Computed properties of Mn4AlZn3 (I4/mmm)

Mn4AlZn3 was built from MnAl (P4/mmm) by replacing 75% of the Al by Zn in an ordered pattern.

Method
We optimised the atoms and lattice with plane-wave r2SCAN, keeping the symmetry. For comparison we relaxed it with the hybrid HSE06 and PBEsol.

Computing times, on virtual CPUs of a shared AMD EPYC server
Method | k-points | One run
r2SCAN | 10×10×10 | 2.8 min on 1 CPU
PBEsol | 10×10×10 | 85 s on 1 CPU
HSE06 | 8×8×8 | 2.6 min on 16 CPUs
PBEsol+DMFT (w2dynamics) | 10×10×10 | not given
One run is the wall time to compute the 8-atom cell from scratch, at fixed geometry with those k-points, plus any analysis of its bands, orbitals and charges, which differs between methods. DMFT's k-points and times are for primitive cells, which can have fewer atoms, and one run covers its bands and all the iterations of its loop.

r2SCAN tends to overstate a metal's moments. The formation energy's elemental references include antiferromagnetic fcc Mn. HSE06 tends to make a metal's bands too wide and its moments too large, so a GGA is often nearer to measurement. Bulk Mn4AlZn3 was computed with parallel spins. At its relaxed geometry under PBEsol, the lower of two antiparallel starts ends about 60 meV per magnetic atom higher, and no other order was tried. That test may not hold for r2SCAN, which finds much larger moments.

Properties
Property | Method and value
Formation energy (eV/atom) | r2SCAN gives −0.140, HSE06 gives −0.069, PBEsol gives 0.012
Spin moment per atom (μB) | r2SCAN gives 1.64, HSE06 gives 2.00, PBEsol gives 1.32
Volume per atom (Å³) | r2SCAN gives 13.80, HSE06 gives 15.49, PBEsol gives 12.70
Bulk modulus (GPa) | PBEsol gives 132

It has no band gap in r2SCAN, and the states at the Fermi level are mainly Mn d. It has none in HSE06 either. Dynamical mean-field theory (PBEsol+DMFT in w2dynamics; U = 6 eV and J = 0.76 eV on Mn d) describes the paramagnet at 600 K. Such results depend on U and J. The paramagnet is a bad metal, in which d electrons of Mn scatter too strongly to form quasiparticles, so it has no mass enhancement. It has unscreened d moments of up to 3.0 μB.

Stability
At 0 K, PBEsol finds no imaginary vibration at the zone centre. Its r2SCAN energy of mixing from MnAl and MnZn in the P4/mmm structure is +16 meV/atom.

Structure
The crystal is tetragonal (I4/mmm). Its primitive cell in extended XYZ format, in Å:
8
Lattice="2.7467 2.7467 3.6592 -2.7467 2.7467 -3.6592 -2.7467 2.7467 3.6592" pbc="T T T"
Zn 1.373 1.373 1.83
Zn -1.373 4.12 1.83
Zn -1.373 1.373 1.83
Al -1.373 1.373 -1.83
Mn 0 0 0
Mn -2.747 2.747 0
Mn 0 2.747 3.659
Mn 0 2.747 0